Relaxed structures: Ti3AuAl2

Films of Ti3AuAl2 with (100) faces were cut to different thicknesses. Each has the bulk's composition, and bare surfaces. Indices refer to the conventional cell of the ordered crystal (Cmmm). On the tetragonal axes of the simpler crystal in which Al and Au aren't told apart, (100) is of the type {110}. The in-plane lattice was held at the bulk's, and all atoms relaxed.

Ti3AuAl2 (Cmmm), relaxed in r2SCAN:
{"group": "Cmmm", "cell": {"a": 3.911, "b": 11.824, "c": 4.175}, "sites": [["Al", "4j", 0, 0.1629, 0.5], ["Au", "2c", 0, 0.5, 0.5], ["Ti", "2a", 0, 0, 0], ["Ti", "4i", 0, 0.3299, 0]]}

Ti3AuAl2 (Cmmm), relaxed in PBEsol:
{"group": "Cmmm", "cell": {"a": 3.882, "b": 11.718, "c": 4.164}, "sites": [["Al", "4j", 0, 0.1627, 0.5], ["Au", "2c", 0, 0.5, 0.5], ["Ti", "2a", 0, 0, 0], ["Ti", "4i", 0, 0.3299, 0]]}

The (100) surface of Ti3AuAl2 (Cmmm), 3.9 Å film, relaxed in r2SCAN:
12
Lattice="4.1746 0 0 0 11.8246 0 0 0 14.9412" pbc="T T F"
Ti 0 5.912 6.43
Al 2.087 3.894 6.525
Al 2.087 7.931 6.525
Ti 0 1.917 6.567
Ti 0 9.907 6.567
Au 2.087 0 6.741
Au 2.087 5.912 8.2
Al 2.087 2.018 8.416
Ti 0 3.995 8.374
Ti 0 7.83 8.374
Al 2.087 9.806 8.416
Ti 0 0 8.511

The (100) surface of Ti3AuAl2 (Cmmm), 3.9 Å film, relaxed in PBEsol:
12
Lattice="4.1642 0 0 0 11.7176 0 0 0 14.9412" pbc="T T F"
Al 2.082 3.86 6.518
Ti 0 5.859 6.451
Al 2.082 7.858 6.518
Ti 0 1.908 6.574
Ti 0 9.81 6.574
Au 2.082 0 6.734
Au 2.082 5.859 8.207
Al 2.082 1.999 8.423
Ti 0 3.951 8.367
Ti 0 7.766 8.367
Al 2.082 9.719 8.423
Ti 0 0 8.49

The (100) surface of Ti3AuAl2 (Cmmm), 5.8 Å film, relaxed in r2SCAN:
18
Lattice="4.1746 0 0 0 11.8246 0 0 0 16.8824" pbc="T T F"
Ti 0 1.954 6.483
Al 2.087 3.998 6.543
Ti 0 5.912 6.51
Al 2.087 7.827 6.543
Ti 0 9.871 6.483
Au 2.087 0 6.657
Ti 0 0 8.441
Al 2.087 1.994 8.441
Ti 0 3.846 8.441
Au 2.087 5.912 8.441
Ti 0 7.979 8.441
Al 2.087 9.83 8.441
Au 2.087 0 10.226
Al 2.087 3.998 10.339
Al 2.087 7.827 10.339
Ti 0 1.954 10.399
Ti 0 5.912 10.372
Ti 0 9.871 10.399

The (100) surface of Ti3AuAl2 (Cmmm), 5.8 Å film, relaxed in PBEsol:
18
Lattice="4.1642 0 0 0 11.7176 0 0 0 16.8824" pbc="T T F"
Ti 0 1.937 6.512
Al 2.082 3.952 6.539
Ti 0 5.859 6.539
Al 2.082 7.766 6.539
Ti 0 9.781 6.512
Au 2.082 0 6.656
Ti 0 0 8.441
Al 2.082 1.974 8.441
Ti 0 3.825 8.441
Au 2.082 5.859 8.441
Ti 0 7.893 8.441
Al 2.082 9.744 8.441
Au 2.082 0 10.226
Al 2.082 3.952 10.343
Ti 0 5.859 10.343
Al 2.082 7.766 10.343
Ti 0 1.937 10.371
Ti 0 9.781 10.371

The (100) surface of Ti3AuAl2 (Cmmm), 7.8 Å film, relaxed in r2SCAN:
24
Lattice="4.1746 0 0 0 11.8246 0 0 0 18.8236" pbc="T T F"
Ti 0 2.038 6.535
Al 2.087 4.019 6.524
Ti 0 5.912 6.464
Al 2.087 7.805 6.524
Ti 0 9.786 6.535
Au 2.087 0 6.649
Ti 0 0 8.444
Al 2.087 1.987 8.412
Ti 0 3.919 8.448
Ti 0 7.905 8.448
Al 2.087 9.837 8.412
Au 2.087 5.912 8.458
Au 2.087 0 10.365
Ti 0 1.993 10.376
Al 2.087 3.925 10.412
Ti 0 5.912 10.38
Al 2.087 7.899 10.412
Ti 0 9.832 10.376
Au 2.087 5.912 12.174
Al 2.087 1.893 12.299
Ti 0 3.874 12.289
Ti 0 7.951 12.289
Al 2.087 9.932 12.299
Ti 0 0 12.359

The (100) surface of Ti3AuAl2 (Cmmm), 7.8 Å film, relaxed in PBEsol:
24
Lattice="4.1642 0 0 0 11.7176 0 0 0 18.8236" pbc="T T F"
Al 2.082 3.972 6.533
Ti 0 5.859 6.511
Al 2.082 7.745 6.533
Au 2.082 0 6.642
Ti 0 2.004 6.55
Ti 0 9.714 6.55
Ti 0 0 8.438
Al 2.082 1.96 8.415
Al 2.082 9.758 8.415
Ti 0 3.883 8.46
Au 2.082 5.859 8.469
Ti 0 7.834 8.46
Au 2.082 0 10.355
Ti 0 1.976 10.363
Al 2.082 3.899 10.408
Ti 0 5.859 10.386
Al 2.082 7.819 10.408
Ti 0 9.742 10.363
Au 2.082 5.859 12.182
Ti 0 0 12.313
Al 2.082 1.886 12.29
Ti 0 3.855 12.274
Ti 0 7.863 12.274
Al 2.082 9.831 12.29
